Relaxed structures: Ta3Sb

In Ta3Sb, every Sb atom was replaced by Sn or Au. Each began in the structure of Ta3Sb, and the atoms and the lattice relaxed within its symmetry.

Ta3Sb (Pm-3n), relaxed in PBEsol (VASP):
{"group": "Pm-3n", "cell": {"a": 5.242}, "sites": [["Sb", "2a", 0, 0, 0], ["Ta", "6c", 0, 0.5, 0.25]]}

Ta3Sb (Pm-3n), relaxed in LDA (ABINIT):
{"group": "Pm-3n", "cell": {"a": 5.192}, "sites": [["Sb", "2a", 0, 0, 0], ["Ta", "6c", 0, 0.5, 0.25]]}

Ta3Sb (Pm-3n), relaxed in SCAN (VASP):
{"group": "Pm-3n", "cell": {"a": 5.241}, "sites": [["Sb", "2a", 0, 0, 0], ["Ta", "6c", 0, 0.5, 0.25]]}

Ta3Sb (Pm-3n), relaxed in vdW-DF-cx (SIESTA):
{"group": "Pm-3n", "cell": {"a": 5.266}, "sites": [["Sb", "2a", 0, 0, 0], ["Ta", "6c", 0, 0.5, 0.25]]}

Ta3Sn (Pm-3n), relaxed in LDA (ABINIT):
{"group": "Pm-3n", "cell": {"a": 5.212}, "sites": [["Sn", "2a", 0, 0, 0], ["Ta", "6c", 0, 0.5, 0.25]]}
